Relaxed structures: TiSi3TaC5

In TiSi3TaC5, one C atom in 20 (site 2 of 5) was replaced by B or N. All runs used one cell of 40 atoms, in which the atoms and the lattice relaxed.

TiSi3TaC5 (P3m1), relaxed in r2SCAN+D3(BJ)+SOC:
{"group": "P3m1", "cell": {"a": 3.174, "c": 13.233}, "sites": [["C", "1a", 0, 0, 0.0547], ["C", "1a", 0, 0, 0.4549], ["C", "1b", "1/3", "2/3", 0.2689], ["C", "1b", "1/3", "2/3", 0.8299], ["C", "1c", "2/3", "1/3", 0.6431], ["Si", "1a", 0, 0, 0.5983], ["Si", "1b", "1/3", "2/3", 0.4093], ["Si", "1c", "2/3", "1/3", 0.7871], ["Ta", "1b", "1/3", "2/3", 0.9924], ["Ti", "1a", 0, 0, 0.2114]]}

B substituting for C (site 2 of 5) in TiSi3TaC5 (P3m1), 1 in 20, relaxed in r2SCAN:
{"group": "P3m1", "cell": {"a": 6.42, "c": 13.221}, "sites": [["B", "1a", 0, 0, 0.3576], ["C", "1b", "1/3", "2/3", 0.1694], ["C", "1b", "1/3", "2/3", 0.7367], ["C", "1c", "2/3", "1/3", 0.5461], ["C", "1c", "2/3", "1/3", 0.9406], ["C", "3d", 0.0011, 0.5005, 0.3574], ["C", "3d", 0.1661, 0.3321, 0.9475], ["C", "3d", 0.1681, 0.3363, 0.5478], ["C", "3d", 0.3319, 0.1659, 0.7319], ["C", "3d", 0.3401, 0.17, 0.1665], ["Si", "1a", 0, 0, 0.2069], ["Si", "1b", "1/3", "2/3", 0.5937], ["Si", "1c", "2/3", "1/3", 0.4014], ["Si", "3d", 0.1689, 0.3378, 0.4015], ["Si", "3d", 0.3322, 0.1661, 0.5905], ["Si", "3d", 0.5001, 0.0001, 0.2141], ["Ta", "1b", "1/3", "2/3", 0.0083], ["Ta", "3d", 0.3389, 0.1694, 0.0058], ["Ti", "1c", "2/3", "1/3", 0.7848], ["Ti", "3d", 0.1655, 0.331, 0.7885]]}

B substituting for C (site 2 of 5) in TiSi3TaC5 (P3m1), 1 in 20, relaxed in PBEsol:
{"group": "P3m1", "cell": {"a": 6.403, "c": 13.177}, "sites": [["B", "1a", 0, 0, 0.3574], ["C", "1b", "1/3", "2/3", 0.1689], ["C", "1b", "1/3", "2/3", 0.7375], ["C", "1c", "2/3", "1/3", 0.5464], ["C", "1c", "2/3", "1/3", 0.9405], ["C", "3d", 0.001, 0.5005, 0.3574], ["C", "3d", 0.1662, 0.3323, 0.9471], ["C", "3d", 0.1681, 0.3362, 0.5481], ["C", "3d", 0.3319, 0.1659, 0.7326], ["C", "3d", 0.34, 0.17, 0.1663], ["Si", "1a", 0, 0, 0.2057], ["Si", "1b", "1/3", "2/3", 0.5941], ["Si", "1c", "2/3", "1/3", 0.4013], ["Si", "3d", 0.0001, 0.5, 0.2136], ["Si", "3d", 0.1692, 0.3383, 0.4013], ["Si", "3d", 0.3323, 0.1662, 0.5908], ["Ta", "1b", "1/3", "2/3", 0.0076], ["Ta", "3d", 0.3383, 0.1691, 0.0056], ["Ti", "1c", "2/3", "1/3", 0.7853], ["Ti", "3d", 0.1655, 0.3309, 0.789]]}

B substituting for C (site 2 of 5) in TiSi3TaC5 (P3m1), 1 in 20, relaxed in r2SCAN+D3(BJ)+SOC:
{"group": "P3m1", "cell": {"a": 6.397, "c": 13.174}, "sites": [["B", "1a", 0, 0, 0.3576], ["C", "1b", "1/3", "2/3", 0.1695], ["C", "1b", "1/3", "2/3", 0.7365], ["C", "1c", "2/3", "1/3", 0.5462], ["C", "1c", "2/3", "1/3", 0.9404], ["C", "3d", 0.001, 0.5005, 0.3575], ["C", "3d", 0.1661, 0.3321, 0.9473], ["C", "3d", 0.1681, 0.3363, 0.5478], ["C", "3d", 0.3318, 0.1659, 0.7319], ["C", "3d", 0.3399, 0.1699, 0.1667], ["Si", "1a", 0, 0, 0.2071], ["Si", "1b", "1/3", "2/3", 0.5936], ["Si", "1c", "2/3", "1/3", 0.4014], ["Si", "3d", 0.1689, 0.3378, 0.4015], ["Si", "3d", 0.3322, 0.1661, 0.5904], ["Si", "3d", 0.5001, 0.0001, 0.2141], ["Ta", "1b", "1/3", "2/3", 0.0083], ["Ta", "3d", 0.3387, 0.1693, 0.0059], ["Ti", "1c", "2/3", "1/3", 0.7847], ["Ti", "3d", 0.1656, 0.3311, 0.7884]]}

N substituting for C (site 2 of 5) in TiSi3TaC5 (P3m1), 1 in 20, relaxed in r2SCAN:
{"group": "P3m1", "cell": {"a": 6.345, "c": 13.315}, "sites": [["C", "1b", "1/3", "2/3", 0.1714], ["C", "1b", "1/3", "2/3", 0.7286], ["C", "1c", "2/3", "1/3", 0.5447], ["C", "1c", "2/3", "1/3", 0.9461], ["C", "3d", 0.1653, 0.3307, 0.5433], ["C", "3d", 0.1671, 0.3341, 0.9446], ["C", "3d", 0.3328, 0.1664, 0.1732], ["C", "3d", 0.3334, 0.1667, 0.7304], ["C", "3d", 0.5004, 0.0008, 0.3568], ["N", "1a", 0, 0, 0.3575], ["Si", "1a", 0, 0, 0.207], ["Si", "1b", "1/3", "2/3", 0.5899], ["Si", "1c", "2/3", "1/3", 0.4027], ["Si", "3d", 0.0008, 0.5004, 0.212], ["Si", "3d", 0.1686, 0.3372, 0.4025], ["Si", "3d", 0.3341, 0.167, 0.5915], ["Ta", "1b", "1/3", "2/3", 0.0073], ["Ta", "3d", 0.3316, 0.1658, 0.008], ["Ti", "1c", "2/3", "1/3", 0.7907], ["Ti", "3d", 0.1669, 0.3337, 0.7893]]}

N substituting for C (site 2 of 5) in TiSi3TaC5 (P3m1), 1 in 20, relaxed in PBEsol:
{"group": "P3m1", "cell": {"a": 6.33, "c": 13.275}, "sites": [["C", "1b", "1/3", "2/3", 0.1706], ["C", "1b", "1/3", "2/3", 0.7292], ["C", "1c", "2/3", "1/3", 0.5449], ["C", "1c", "2/3", "1/3", 0.9462], ["C", "3d", 0.1653, 0.3305, 0.5434], ["C", "3d", 0.167, 0.3339, 0.9447], ["C", "3d", 0.3327, 0.1664, 0.1724], ["C", "3d", 0.3334, 0.1667, 0.7313], ["C", "3d", 0.5004, 0.0009, 0.3564], ["N", "1a", 0, 0, 0.3569], ["Si", "1a", 0, 0, 0.2072], ["Si", "1b", "1/3", "2/3", 0.5899], ["Si", "1c", "2/3", "1/3", 0.4024], ["Si", "3d", 0.0008, 0.5004, 0.2114], ["Si", "3d", 0.1686, 0.3372, 0.4021], ["Si", "3d", 0.334, 0.167, 0.5918], ["Ta", "1b", "1/3", "2/3", 0.0072], ["Ta", "3d", 0.3317, 0.1658, 0.008], ["Ti", "1c", "2/3", "1/3", 0.7913], ["Ti", "3d", 0.167, 0.3339, 0.7899]]}

N substituting for C (site 2 of 5) in TiSi3TaC5 (P3m1), 1 in 20, relaxed in r2SCAN+D3(BJ)+SOC:
{"group": "P3m1", "cell": {"a": 6.322, "c": 13.268}, "sites": [["C", "1b", "1/3", "2/3", 0.1715], ["C", "1b", "1/3", "2/3", 0.7285], ["C", "1c", "2/3", "1/3", 0.5446], ["C", "1c", "2/3", "1/3", 0.9457], ["C", "3d", 0.1653, 0.3306, 0.5432], ["C", "3d", 0.167, 0.334, 0.9445], ["C", "3d", 0.3328, 0.1664, 0.1734], ["C", "3d", 0.3333, 0.1667, 0.7303], ["C", "3d", 0.5004, 0.0008, 0.3567], ["N", "1a", 0, 0, 0.3574], ["Si", "1a", 0, 0, 0.2072], ["Si", "1b", "1/3", "2/3", 0.5898], ["Si", "1c", "2/3", "1/3", 0.4026], ["Si", "3d", 0.0008, 0.5004, 0.212], ["Si", "3d", 0.1686, 0.3372, 0.4024], ["Si", "3d", 0.334, 0.167, 0.5914], ["Ta", "1b", "1/3", "2/3", 0.0076], ["Ta", "3d", 0.3318, 0.1659, 0.0082], ["Ti", "1c", "2/3", "1/3", 0.7906], ["Ti", "3d", 0.1669, 0.3338, 0.7893]]}
